Computed properties of Mn2Ag4GaPb (R-3m)

Mn2Ag4GaPb was modelled from Mn2Ag4GaSn (R-3m; itself made from Ni2MnSn by substitution) by replacing Sn by Pb.

Method
We optimised the atoms and lattice with plane-wave PBE in VASP, keeping the symmetry. We then ran SCAN (GPAW) on the result. For comparison we relaxed it with the machine-learned potential PET-OMat-S.

Computing times, on virtual CPUs of a shared server
Method | k-points | One run
PBE (VASP) | 9×9×9 | not given
SCAN (GPAW) | 9×9×9 | 23 min on 8 CPUs
PET-OMat-S | n/a | under 1 s on 1 CPU
One run is the wall time to compute the 8-atom cell from scratch, at fixed geometry with those k-points, plus any analysis of its bands, orbitals and charges, which differs between methods.

A machine-learned potential finds that this structure, once disturbed, distorts and gains at least 41 meV per atom. The density of states is a broadened average over interpolated bands, and can be 20% or more from the value at the Fermi level itself. The formation energy's elemental references include antiferromagnetic fcc Mn. The spins were started parallel, and another order may lie lower.

Properties
Method | Formation energy (eV/atom) | Spin moment per atom (μB) | Volume per atom (Å³) | Density of states at E_F (states/eV per atom)
PBE | 0.195 | 1.05 | 18.46 | 0.36
PET-OMat-S | 0.194 | n/a | 18.36 | n/a
SCAN | n/a | 1.10 | n/a | 0.28

It has no band gap in PBE.

Stability
At 0 K, PET-OMat-S finds almost no stiffness against one strain. In PBE it is unstable against its elements.

Structure
data_Mn2Ag4GaPb
_symmetry_space_group_name_H-M 'R-3m'
_symmetry_Int_Tables_number 166
_cell_length_a 4.669
_cell_length_b 4.669
_cell_length_c 23.458
_cell_angle_alpha 90
_cell_angle_beta 90
_cell_angle_gamma 120
loop_
_atom_site_label
_atom_site_fract_x
_atom_site_fract_y
_atom_site_fract_z
Mn1 0 0 0.2509
Ga1 0 0 0
Ag1 0 0 0.3691
Ag2 0 0 0.1144
Pb1 0 0 0.5